Relaxed structures: GeSi7

Biaxial strain was applied to GeSi7 in the (001) plane. Positive strain is tensile. Indices refer to the conventional cell of the ordered crystal (Cm). On the cubic axes of the simpler crystal in which Si and Ge aren't told apart, (001) is of the type {311}. The atoms and the rest of the lattice relaxed, so that the only stress is the imposed one.

GeSi7 (Cm), +1.2% biaxial strain in the (001) plane, relaxed in PBEsol (GPAW):
{"group": "Cm", "cell": {"a": 12.976, "b": 3.916, "c": 6.653, "beta": 100.52}, "sites": [["Ge", "2a", 0.1253, 0.5, 0.8746], ["Si", "2a", 0.0605, 0, 0.6826], ["Si", "2a", 0.0617, 0.5, 0.1924], ["Si", "2a", 0.1251, 0, 0.3746], ["Si", "2a", 0.3115, 0, 0.4378], ["Si", "2a", 0.3154, 0.5, 0.9388], ["Si", "2a", 0.3747, 0.5, 0.623], ["Si", "2a", 0.3757, 0, 0.1262]]}

GeSi7 (Cm), +2.4% biaxial strain in the (001) plane, relaxed in PBEsol (GPAW):
{"group": "Cm", "cell": {"a": 13.13, "b": 3.962, "c": 6.614, "beta": 101.01}, "sites": [["Ge", "2a", 0.3745, 0, 0.1258], ["Si", "2a", 0.1241, 0.5, 0.874], ["Si", "2a", 0.125, 0, 0.3774], ["Si", "2a", 0.1848, 0, 0.0608], ["Si", "2a", 0.1887, 0.5, 0.5619], ["Si", "2a", 0.3747, 0.5, 0.6257], ["Si", "2a", 0.4385, 0, 0.8072], ["Si", "2a", 0.4397, 0.5, 0.3171]]}

GeSi7 (Cm), +3.6% biaxial strain in the (001) plane, relaxed in PBEsol (GPAW):
{"group": "Cm", "cell": {"a": 13.285, "b": 4.008, "c": 6.574, "beta": 101.54}, "sites": [["Ge", "2a", 0.3743, 0, 0.1262], ["Si", "2a", 0.1239, 0.5, 0.8742], ["Si", "2a", 0.1249, 0, 0.3778], ["Si", "2a", 0.185, 0, 0.0605], ["Si", "2a", 0.1889, 0.5, 0.5617], ["Si", "2a", 0.3746, 0.5, 0.626], ["Si", "2a", 0.4386, 0, 0.8067], ["Si", "2a", 0.4399, 0.5, 0.3169]]}

GeSi7 (Cm), +3.6% biaxial strain in the (001) plane, other dimensions held, relaxed in PBEsol (GPAW):
{"group": "Cm", "cell": {"a": 13.284, "b": 4.008, "c": 6.702, "beta": 100.4}, "sites": [["Ge", "2a", 0.3746, 0, 0.1261], ["Si", "2a", 0.124, 0.5, 0.8741], ["Si", "2a", 0.125, 0, 0.3775], ["Si", "2a", 0.1848, 0, 0.0607], ["Si", "2a", 0.1887, 0.5, 0.5618], ["Si", "2a", 0.3748, 0.5, 0.6258], ["Si", "2a", 0.4385, 0, 0.807], ["Si", "2a", 0.4397, 0.5, 0.317]]}
